Computed properties of Ni6MgAlC2 (P4/mmm)

This crystal was built from Ni6ZnAlC2 (P4/mmm; itself made from Mn3ZnC by substitution) by replacing Zn by Mg.

How was it computed?
Structure relaxed by PBE in the program VASP. Relaxed separately: the machine-learned potential MACE-MPA-0.

Computing times, on virtual CPUs of a shared server
Method | k-points | One run
PBE (VASP) | 8×8×4 | 2.6 min on 1 CPU
MACE-MPA-0 | n/a | under 1 s on 1 CPU
One run is the wall time to compute the 10-atom cell from scratch, at fixed geometry with those k-points, plus any analysis of its bands, orbitals and charges, which differs between methods.

A machine-learned potential finds that this structure, once disturbed, distorts and gains at least 16 meV per atom. The density of states is a broadened average over interpolated bands, and can be 20% or more from the value at the Fermi level itself. The properties listed below are for a state with no moment on Ni. The formation energy's elemental references include diamond-cubic C. The k-mesh alone can make changes of about 3% in the density of states, so its trend here is hardly resolved.

Where are the atoms?
data_Ni6MgAlC2
_symmetry_space_group_name_H-M 'P4/mmm'
_symmetry_Int_Tables_number 123
_cell_length_a 3.792
_cell_length_b 3.792
_cell_length_c 7.611
_cell_angle_alpha 90
_cell_angle_beta 90
_cell_angle_gamma 90
loop_
_atom_site_label
_atom_site_fract_x
_atom_site_fract_y
_atom_site_fract_z
C1 0.5 0.5 0.2544
Al1 0 0 0
Ni1 0.5 0.5 0
Ni2 0 0.5 0.2304
Ni3 0.5 0.5 0.5
Mg1 0 0 0.5

What does the calculation predict?
Method | Formation energy (eV/atom) | Volume per atom (Å³) | Bulk modulus (GPa) | Density of states at E_F (states/eV per atom)
PBE | −0.215 | 10.94 | n/a | 0.55
MACE-MPA-0 | −0.201 | 10.88 | 176 | n/a

It has no band gap in PBE, and the states at the Fermi level are mainly Ni d.

What is known of its stability?
At 0 K, MACE-MPA-0 finds it unstable, with imaginary vibration in a supercell of 40 atoms (down to 46i cm⁻¹).